Relaxed structures: CdTiO3

The crystal structure of CdTiO3 was changed from R-3 to Pm-3m or Pnma. The composition was held, and the atoms and the lattice relaxed within each structure's symmetry.

CdTiO3 (Pm-3m), unstable to distortion according to a learned potential, relaxed in PBEsol (VASP):
{"group": "Pm-3m", "cell": {"a": 3.84}, "sites": [["Cd", "1a", 0, 0, 0], ["O", "3c", 0, 0.5, 0.5], ["Ti", "1b", 0.5, 0.5, 0.5]]}

CdTiO3 (Pnma), relaxed in PBEsol (VASP):
{"group": "Pnma", "cell": {"a": 5.42, "b": 7.618, "c": 5.298}, "sites": [["Cd", "4c", 0.0409, 0.25, 0.9907], ["O", "4c", 0.0287, 0.75, 0.5909], ["O", "8d", 0.2029, 0.5476, 0.2001], ["Ti", "4b", 0, 0, 0.5]]}
